Relaxed structures: CaNiCu2

In CaNiCu2, every Ni atom was replaced by Co, Ru, Pd or Pt. Each began in the structure of CaNiCu2, and the atoms and the lattice relaxed within its symmetry.

CaNiCu2 (R3m), relaxed in LDA (GPAW):
{"group": "R3m", "cell": {"a": 4.03, "c": 13.976}, "sites": [["Ca", "3a", 0, 0, 0], ["Cu", "3a", 0, 0, 0.1926], ["Cu", "3a", 0, 0, 0.4952], ["Ni", "3a", 0, 0, 0.8096]]}

CaNiCu2 (R3m), relaxed in SOGGA (VASP):
{"group": "R3m", "cell": {"a": 4.069, "c": 14.197}, "sites": [["Ca", "3a", 0, 0, 0.0002], ["Cu", "3a", 0, 0, 0.5041], ["Cu", "3a", 0, 0, 0.8077], ["Ni", "3a", 0, 0, 0.1907]]}

CaNiCu2 (R3m), relaxed in r2SCAN+rVV10 (our DFT code):
{"group": "R3m", "cell": {"a": 4.077, "c": 14.303}, "sites": [["Ca", "3a", 0, 0, 0], ["Cu", "3a", 0, 0, 0.1915], ["Cu", "3a", 0, 0, 0.4952], ["Ni", "3a", 0, 0, 0.8107]]}

CaNiCu2 (R3m), relaxed in HISS (our DFT code):
{"group": "R3m", "cell": {"a": 4.152, "c": 14.343}, "sites": [["Ca", "3a", 0, 0, 0], ["Cu", "3a", 0, 0, 0.1933], ["Cu", "3a", 0, 0, 0.4949], ["Ni", "3a", 0, 0, 0.8092]]}

CaCoCu2 (R3m), spin-polarized, relaxed in PBEsol (our DFT code):
{"group": "R3m", "cell": {"a": 4.066, "c": 14.378}, "sites": [["Ca", "3a", 0, 0, 0], ["Co", "3a", 0, 0, 0.8133], ["Cu", "3a", 0, 0, 0.1911], ["Cu", "3a", 0, 0, 0.493]]}

CaCoCu2 (R3m), spin-polarized, relaxed in SOGGA (VASP):
{"group": "R3m", "cell": {"a": 4.057, "c": 14.354}, "sites": [["Ca", "3a", 0, 0, 0], ["Co", "3a", 0, 0, 0.1875], ["Cu", "3a", 0, 0, 0.5069], ["Cu", "3a", 0, 0, 0.8082]]}

CaCoCu2 (R3m), spin-polarized, relaxed in r2SCAN+rVV10 (our DFT code):
{"group": "R3m", "cell": {"a": 4.1, "c": 14.811}, "sites": [["Ca", "3a", 0, 0, 0.0009], ["Co", "3a", 0, 0, 0.1917], ["Cu", "3a", 0, 0, 0.501], ["Cu", "3a", 0, 0, 0.809]]}

CaCoCu2 (R3m), spin-polarized, relaxed in HISS (our DFT code):
{"group": "R3m", "cell": {"a": 4.236, "c": 15.121}, "sites": [["Ca", "3a", 0, 0, 0.9974], ["Co", "3a", 0, 0, 0.8027], ["Cu", "3a", 0, 0, 0.1917], ["Cu", "3a", 0, 0, 0.5056]]}

CaCoCu2 (R3m), spin-polarized, relaxed in HSE06 (our DFT code):
{"group": "R3m", "cell": {"a": 4.219, "c": 15.129}, "sites": [["Ca", "3a", 0, 0, 0.9981], ["Co", "3a", 0, 0, 0.8039], ["Cu", "3a", 0, 0, 0.1915], ["Cu", "3a", 0, 0, 0.5038]]}

CaRuCu2 (R3m), relaxed in PBEsol (our DFT code):
{"group": "R3m", "cell": {"a": 4.18, "c": 14.631}, "sites": [["Ca", "3a", 0, 0, 0.0009], ["Cu", "3a", 0, 0, 0.1912], ["Cu", "3a", 0, 0, 0.4925], ["Ru", "3a", 0, 0, 0.8128]]}

CaRuCu2 (R3m), relaxed in SOGGA (VASP):
{"group": "R3m", "cell": {"a": 4.168, "c": 14.6}, "sites": [["Ca", "3a", 0, 0, 0.0008], ["Cu", "3a", 0, 0, 0.1918], ["Cu", "3a", 0, 0, 0.4929], ["Ru", "3a", 0, 0, 0.8119]]}

CaRuCu2 (R3m), relaxed in r2SCAN+rVV10 (our DFT code):
{"group": "R3m", "cell": {"a": 4.184, "c": 14.683}, "sites": [["Ca", "3a", 0, 0, 0.0009], ["Cu", "3a", 0, 0, 0.1909], ["Cu", "3a", 0, 0, 0.4923], ["Ru", "3a", 0, 0, 0.8133]]}

CaRuCu2 (R3m), relaxed in HISS (our DFT code):
{"group": "R3m", "cell": {"a": 4.237, "c": 14.66}, "sites": [["Ca", "3a", 0, 0, 0.9985], ["Cu", "3a", 0, 0, 0.5094], ["Cu", "3a", 0, 0, 0.8097], ["Ru", "3a", 0, 0, 0.1851]]}

CaRuCu2 (R3m), relaxed in HSE06 (our DFT code):
{"group": "R3m", "cell": {"a": 4.233, "c": 14.719}, "sites": [["Ca", "3a", 0, 0, 0.9986], ["Cu", "3a", 0, 0, 0.5095], ["Cu", "3a", 0, 0, 0.8086], ["Ru", "3a", 0, 0, 0.186]]}

CaPdCu2 (R3m), relaxed in PBEsol (our DFT code):
{"group": "R3m", "cell": {"a": 4.207, "c": 14.274}, "sites": [["Ca", "3a", 0, 0, 0.0024], ["Cu", "3a", 0, 0, 0.4918], ["Cu", "3a", 0, 0, 0.8067], ["Pd", "3a", 0, 0, 0.2016]]}

CaPdCu2 (R3m), relaxed in SOGGA (VASP):
{"group": "R3m", "cell": {"a": 4.196, "c": 14.255}, "sites": [["Ca", "3a", 0, 0, 0.0023], ["Cu", "3a", 0, 0, 0.4921], ["Cu", "3a", 0, 0, 0.8064], ["Pd", "3a", 0, 0, 0.2018]]}

CaPdCu2 (R3m), relaxed in r2SCAN+rVV10 (our DFT code):
{"group": "R3m", "cell": {"a": 4.209, "c": 14.33}, "sites": [["Ca", "3a", 0, 0, 0.0025], ["Cu", "3a", 0, 0, 0.4914], ["Cu", "3a", 0, 0, 0.8066], ["Pd", "3a", 0, 0, 0.2021]]}

CaPdCu2 (R3m), relaxed in HISS (our DFT code):
{"group": "R3m", "cell": {"a": 4.299, "c": 14.439}, "sites": [["Ca", "3a", 0, 0, 0.0016], ["Cu", "3a", 0, 0, 0.4938], ["Cu", "3a", 0, 0, 0.8055], ["Pd", "3a", 0, 0, 0.2017]]}

CaPdCu2 (R3m), relaxed in HSE06 (our DFT code):
{"group": "R3m", "cell": {"a": 4.294, "c": 14.443}, "sites": [["Ca", "3a", 0, 0, 0.9985], ["Cu", "3a", 0, 0, 0.1944], ["Cu", "3a", 0, 0, 0.5058], ["Pd", "3a", 0, 0, 0.7988]]}

CaPtCu2 (R3m), relaxed in PBEsol (our DFT code):
{"group": "R3m", "cell": {"a": 4.242, "c": 14.314}, "sites": [["Ca", "3a", 0, 0, 0.9985], ["Cu", "3a", 0, 0, 0.5009], ["Cu", "3a", 0, 0, 0.8077], ["Pt", "3a", 0, 0, 0.1955]]}

CaPtCu2 (R3m), relaxed in LDA (GPAW):
{"group": "R3m", "cell": {"a": 4.196, "c": 14.104}, "sites": [["Ca", "3a", 0, 0, 0.0012], ["Cu", "3a", 0, 0, 0.1929], ["Cu", "3a", 0, 0, 0.5002], ["Pt", "3a", 0, 0, 0.8031]]}

CaPtCu2 (R3m), relaxed in SOGGA (VASP):
{"group": "R3m", "cell": {"a": 4.229, "c": 14.289}, "sites": [["Ca", "3a", 0, 0, 0.0014], ["Cu", "3a", 0, 0, 0.1926], ["Cu", "3a", 0, 0, 0.4993], ["Pt", "3a", 0, 0, 0.804]]}

CaPtCu2 (R3m), relaxed in r2SCAN+rVV10 (our DFT code):
{"group": "R3m", "cell": {"a": 4.247, "c": 14.338}, "sites": [["Ca", "3a", 0, 0, 0.9984], ["Cu", "3a", 0, 0, 0.501], ["Cu", "3a", 0, 0, 0.8076], ["Pt", "3a", 0, 0, 0.1957]]}

CaPtCu2 (R3m), relaxed in HISS (our DFT code):
{"group": "R3m", "cell": {"a": 4.324, "c": 14.377}, "sites": [["Ca", "3a", 0, 0, 0.9972], ["Cu", "3a", 0, 0, 0.5039], ["Cu", "3a", 0, 0, 0.8067], ["Pt", "3a", 0, 0, 0.1949]]}

CaPtCu2 (R3m), relaxed in HSE06 (our DFT code):
{"group": "R3m", "cell": {"a": 4.321, "c": 14.387}, "sites": [["Ca", "3a", 0, 0, 0.0026], ["Cu", "3a", 0, 0, 0.1936], ["Cu", "3a", 0, 0, 0.4963], ["Pt", "3a", 0, 0, 0.8049]]}

CaPtCu2 (R3m), held on the lattice of CaNiCu2, relaxed in r2SCAN (our DFT code):
{"group": "R3m", "cell": {"a": 4.093, "c": 14.41}, "sites": [["Ca", "3a", 0, 0, 0.0018], ["Cu", "3a", 0, 0, 0.4905], ["Cu", "3a", 0, 0, 0.8054], ["Pt", "3a", 0, 0, 0.2049]]}

CaPtCu2 (R3m), held on the lattice of CaNiCu2, relaxed in PBEsol (our DFT code):
{"group": "R3m", "cell": {"a": 4.077, "c": 14.218}, "sites": [["Ca", "3a", 0, 0, 0.0022], ["Cu", "3a", 0, 0, 0.4897], ["Cu", "3a", 0, 0, 0.8047], ["Pt", "3a", 0, 0, 0.206]]}

CaPtCu2 (R3m), held on the lattice of CaNiCu2, relaxed in SOGGA (VASP):
{"group": "R3m", "cell": {"a": 4.069, "c": 14.198}, "sites": [["Ca", "3a", 0, 0, 0.9979], ["Cu", "3a", 0, 0, 0.1955], ["Cu", "3a", 0, 0, 0.5099], ["Pt", "3a", 0, 0, 0.7941]]}

CaPtCu2 (R3m), held on the lattice of CaNiCu2, relaxed in r2SCAN+rVV10 (our DFT code):
{"group": "R3m", "cell": {"a": 4.077, "c": 14.303}, "sites": [["Ca", "3a", 0, 0, 0.9979], ["Cu", "3a", 0, 0, 0.1952], ["Cu", "3a", 0, 0, 0.5104], ["Pt", "3a", 0, 0, 0.7939]]}

CaPtCu2 (R3m), held on the lattice of CaNiCu2, relaxed in HISS (our DFT code):
{"group": "R3m", "cell": {"a": 4.152, "c": 14.346}, "sites": [["Ca", "3a", 0, 0, 0.0002], ["Cu", "3a", 0, 0, 0.4945], ["Cu", "3a", 0, 0, 0.8044], ["Pt", "3a", 0, 0, 0.2035]]}

CaPtCu2 (R3m), held on the lattice of CaNiCu2, relaxed in HSE06 (our DFT code):
{"group": "R3m", "cell": {"a": 4.15, "c": 14.374}, "sites": [["Ca", "3a", 0, 0, 0.0004], ["Cu", "3a", 0, 0, 0.4943], ["Cu", "3a", 0, 0, 0.8043], ["Pt", "3a", 0, 0, 0.2037]]}
